Relaxed structures: NbNi2

In NbNi2, every Ni atom was replaced by Cu, Ir or Au. Each began in the structure of NbNi2, and the atoms and the lattice relaxed within its symmetry.

NbNi2 (I4/mmm), relaxed in vdW-DF3-opt1 (Quantum ESPRESSO):
{"group": "I4/mmm", "cell": {"a": 3.15, "c": 7.78}, "sites": [["Nb", "2a", 0, 0, 0], ["Ni", "4e", 0, 0, 0.3328]]}

NbNi2 (I4/mmm), relaxed in BLYP (SIESTA):
{"group": "I4/mmm", "cell": {"a": 3.23, "c": 7.96}, "sites": [["Nb", "2a", 0, 0, 0], ["Ni", "4e", 0, 0, 0.3343]]}

NbIr2 (I4/mmm), unstable to distortion according to a learned potential, relaxed in PBEsol (VASP):
{"group": "I4/mmm", "cell": {"a": 3.337, "c": 8.361}, "sites": [["Ir", "4e", 0, 0, 0.3386], ["Nb", "2a", 0, 0, 0]]}

NbIr2 (I4/mmm), unstable to distortion according to a learned potential, relaxed in LDA (Quantum ESPRESSO):
{"group": "I4/mmm", "cell": {"a": 3.318, "c": 8.305}, "sites": [["Ir", "4e", 0, 0, 0.3383], ["Nb", "2a", 0, 0, 0]]}

NbIr2 (I4/mmm), unstable to distortion according to a learned potential, relaxed in vdW-DF3-opt1 (Quantum ESPRESSO):
{"group": "I4/mmm", "cell": {"a": 3.346, "c": 8.396}, "sites": [["Ir", "4e", 0, 0, 0.339], ["Nb", "2a", 0, 0, 0]]}

NbIr2 (I4/mmm), unstable to distortion according to a learned potential, relaxed in BLYP (SIESTA):
{"group": "I4/mmm", "cell": {"a": 3.413, "c": 8.626}, "sites": [["Ir", "4e", 0, 0, 0.341], ["Nb", "2a", 0, 0, 0]]}

NbAu2 (I4/mmm), unstable to distortion according to a learned potential, relaxed in PBEsol (VASP):
{"group": "I4/mmm", "cell": {"a": 3.423, "c": 8.717}, "sites": [["Au", "4e", 0, 0, 0.3314], ["Nb", "2a", 0, 0, 0]]}

NbAu2 (I4/mmm), unstable to distortion according to a learned potential, relaxed in LDA (Quantum ESPRESSO):
{"group": "I4/mmm", "cell": {"a": 3.401, "c": 8.64}, "sites": [["Au", "4e", 0, 0, 0.3312], ["Nb", "2a", 0, 0, 0]]}

NbAu2 (I4/mmm), unstable to distortion according to a learned potential, relaxed in vdW-DF3-opt1 (Quantum ESPRESSO):
{"group": "I4/mmm", "cell": {"a": 3.437, "c": 8.768}, "sites": [["Au", "4e", 0, 0, 0.3317], ["Nb", "2a", 0, 0, 0]]}

NbAu2 (I4/mmm), unstable to distortion according to a learned potential, relaxed in BLYP (SIESTA):
{"group": "I4/mmm", "cell": {"a": 3.514, "c": 9.167}, "sites": [["Au", "4e", 0, 0, 0.3341], ["Nb", "2a", 0, 0, 0]]}

NbCu2 (I4/mmm), held on the lattice of NbNi2, relaxed in r2SCAN (VASP):
{"group": "I4/mmm", "cell": {"a": 3.159, "c": 7.813}, "sites": [["Cu", "4e", 0, 0, 0.3235], ["Nb", "2a", 0, 0, 0]]}

NbCu2 (I4/mmm), held on the lattice of NbNi2, relaxed in PBEsol (VASP):
{"group": "I4/mmm", "cell": {"a": 3.141, "c": 7.778}, "sites": [["Cu", "4e", 0, 0, 0.3238], ["Nb", "2a", 0, 0, 0]]}

NbCu2 (I4/mmm), held on the lattice of NbNi2, relaxed in LDA (Quantum ESPRESSO):
{"group": "I4/mmm", "cell": {"a": 3.116, "c": 7.697}, "sites": [["Cu", "4e", 0, 0, 0.3236], ["Nb", "2a", 0, 0, 0]]}

NbCu2 (I4/mmm), held on the lattice of NbNi2, relaxed in vdW-DF3-opt1 (Quantum ESPRESSO):
{"group": "I4/mmm", "cell": {"a": 3.15, "c": 7.78}, "sites": [["Cu", "4e", 0, 0, 0.3239], ["Nb", "2a", 0, 0, 0]]}

NbCu2 (I4/mmm), held on the lattice of NbNi2, relaxed in BLYP (SIESTA):
{"group": "I4/mmm", "cell": {"a": 3.231, "c": 7.959}, "sites": [["Cu", "4e", 0, 0, 0.325], ["Nb", "2a", 0, 0, 0]]}
